Computed properties of HfTi3Ni4Sn4 (P-43m)

HfTi3Ni4Sn4 was built from HfNiSn (F-43m) by replacing 75% of the Hf by Ti in an ordered pattern.

VASP relaxed the cell in PBEsol, with PBE PAW potentials (Ti_sv, Ni, Sn_d, Hf_pv), a 450 eV cutoff, Gaussian smearing of 0.02 eV. A copy was also relaxed with the machine-learned potential PET-OMAD-S.

Computing times, on virtual CPUs of a shared server
Method | k-points | One run
PBEsol (VASP) | 4×4×4 | 1.7 min on 1 CPU
SCAN (VASP) | 4×4×4 | 6.5 min on 1 CPU
PET-OMAD-S | n/a | under 1 s on 1 CPU
One run is the wall time to compute the 12-atom cell from scratch, at fixed geometry with those k-points, plus any analysis of its bands, orbitals and charges, which differs between methods.

The properties listed below are for a state with no moment on Ni. The thermal expansion is from quasi-harmonic theory to first order, for the perfect crystal. Against 85 measured crystals, PBEsol's mean coefficient was typically 8% off in insulators and 12% in metals, mostly too low, and one time in ten a quarter off or more. The phonons were computed in supercells, with k-meshes of their own. The learned potential's expansion is only a rough guide: typically 10% off PBEsol's, and at times a third or more.

The crystal is cubic (P-43m). Its primitive cell in fractional coordinates:
a, b, c = 5.915, 5.915, 5.915 Å; α, β, γ = 90°, 90°, 90°
Ni 0.7527 0.2473 0.2527
Ni 0.7527 0.7527 0.7473
Ni 0.2473 0.2473 0.7473
Ni 0.2473 0.7527 0.2527
Sn 0.5 0.5 0.5
Sn 0.5 0 0
Sn 0 0.5 0
Sn 0 0 0.5
Ti 0 0 0
Ti 0 0.5 0.5
Ti 0.5 0 0.5
Hf 0.5 0.5 0

Property | PBEsol | PET-OMAD-S
Band gap (eV) | 0.43 | n/a
Formation energy (eV/atom) | −0.610 | n/a
Volume per atom (Å³) | 17.24 | 17.26
Mean linear thermal expansion coefficient at 300 K (10⁻⁶/K) | 8.37 | 9.20

In PBEsol the gap is direct in this ordered cell; the valence edge is mainly Ti d; the conduction edge is mainly Ni d and Ti d.

The measured lattice constant a is 5.9738 Å (Guzik et al., 2019; on samples of about this composition whose sites are disordered), while PBEsol gives 5.915 Å for the parent's cell size.

At 0 K, PBEsol finds no imaginary vibration at the zone centre. Its PBEsol energy of mixing from HfNiSn and TiNiSn in the F-43m structure is +8 meV/atom.